Relaxed structures: Ba3CaMg2

Films of Ba3CaMg2 were cut with (110) or (101) faces. Each has the bulk's composition, and bare surfaces. Indices refer to the conventional cell of the ordered crystal (P4/mmm). The in-plane lattice was held at the bulk's, and all atoms relaxed.

Ba3CaMg2 (P4/mmm), relaxed in r2SCAN+SOC:
{"group": "P4/mmm", "cell": {"a": 4.36, "c": 14.605}, "sites": [["Ba", "1a", 0, 0, 0], ["Ba", "2g", 0, 0, 0.2999], ["Ca", "1d", 0.5, 0.5, 0.5], ["Mg", "2h", 0.5, 0.5, 0.1525]]}

The (110) surface of Ba3CaMg2 (P4/mmm), 9.0 Å film, relaxed in r2SCAN:
18
Lattice="14.6001 0 0 0 6.17 0 0 0 19.0282" pbc="T T F"
Ba 0 3.085 6.352
Ba 4.374 3.085 6.412
Ba 10.226 3.085 6.412
Mg 2.174 0 6.562
Mg 12.426 0 6.562
Ca 7.3 0 6.997
Ba 0 0 9.514
Ba 4.213 0 9.514
Ba 10.387 0 9.514
Mg 2.168 3.085 9.514
Ca 7.3 3.085 9.514
Mg 12.432 3.085 9.514
Ca 7.3 0 12.031
Mg 2.174 0 12.466
Mg 12.426 0 12.466
Ba 4.374 3.085 12.616
Ba 10.226 3.085 12.616
Ba 0 3.085 12.676

The (110) surface of Ba3CaMg2 (P4/mmm), 9.0 Å film, relaxed in PBEsol:
18
Lattice="14.1598 0 0 0 6.029 0 0 0 19.0282" pbc="T T F"
Ba 0 3.014 6.407
Ba 4.29 3.014 6.475
Ba 9.87 3.014 6.475
Mg 2.138 0 6.64
Mg 12.022 0 6.64
Ca 7.08 0 6.965
Ba 0 0 9.514
Ba 4.167 0 9.514
Ba 9.993 0 9.514
Mg 2.128 3.014 9.514
Ca 7.08 3.014 9.514
Mg 12.032 3.014 9.514
Ca 7.08 0 12.063
Mg 2.138 0 12.388
Mg 12.022 0 12.388
Ba 0 3.014 12.621
Ba 4.29 3.014 12.553
Ba 9.87 3.014 12.553

The (110) surface of Ba3CaMg2 (P4/mmm), 9.0 Å film, relaxed in r2SCAN+SOC:
18
Lattice="14.6022 0 0 0 6.1672 0 0 0 19.0282" pbc="T T F"
Ba 0 3.084 6.354
Ba 4.376 3.084 6.412
Ba 10.226 3.084 6.412
Mg 2.176 0 6.564
Mg 12.426 0 6.564
Ca 7.301 0 6.993
Ba 0 0 9.514
Ba 4.216 0 9.514
Ba 10.386 0 9.514
Mg 2.169 3.084 9.514
Ca 7.301 3.084 9.514
Mg 12.433 3.084 9.514
Ca 7.301 0 12.035
Mg 2.176 0 12.465
Mg 12.426 0 12.465
Ba 4.376 3.084 12.617
Ba 10.226 3.084 12.617
Ba 0 3.084 12.674

The (101) surface of Ba3CaMg2 (P4/mmm), 8.2 Å film, relaxed in r2SCAN:
12
Lattice="15.238 0 0 0 4.3629 0 0 0 19.8979" pbc="T T F"
Ba 9.837 0 6.478
Mg 2.273 2.181 7.013
Ca 5.93 2.181 7.207
Ba 14.208 0 7.988
Mg 11.289 2.181 9.103
Ba 3.256 0 9.751
Ba 8.186 0 10.147
Mg 0.153 2.181 10.794
Ba 12.472 0 11.91
Ca 5.512 2.181 12.691
Mg 9.169 2.181 12.885
Ba 1.605 0 13.42

The (101) surface of Ba3CaMg2 (P4/mmm), 8.2 Å film, relaxed in PBEsol:
12
Lattice="14.7877 0 0 0 4.2631 0 0 0 19.8979" pbc="T T F"
Ba 9.508 0 6.554
Mg 2.141 2.132 7.12
Ca 5.761 2.132 7.26
Ba 13.736 0 7.994
Mg 10.898 2.132 9.187
Ba 3.23 0 9.752
Ba 7.874 0 10.146
Mg 0.205 2.132 10.711
Ba 12.156 0 11.903
Ca 5.343 2.132 12.638
Mg 8.962 2.132 12.778
Ba 1.596 0 13.344

The (101) surface of Ba3CaMg2 (P4/mmm), 8.2 Å film, relaxed in r2SCAN+SOC:
12
Lattice="15.2394 0 0 0 4.3609 0 0 0 19.8979" pbc="T T F"
Ba 9.837 0 6.48
Mg 2.273 2.18 7.011
Ca 5.932 2.18 7.211
Ba 14.21 0 7.986
Mg 11.293 2.18 9.104
Ba 3.254 0 9.75
Ba 8.189 0 10.148
Mg 0.15 2.18 10.793
Ba 12.473 0 11.912
Ca 5.511 2.18 12.687
Mg 9.17 2.18 12.887
Ba 1.606 0 13.418
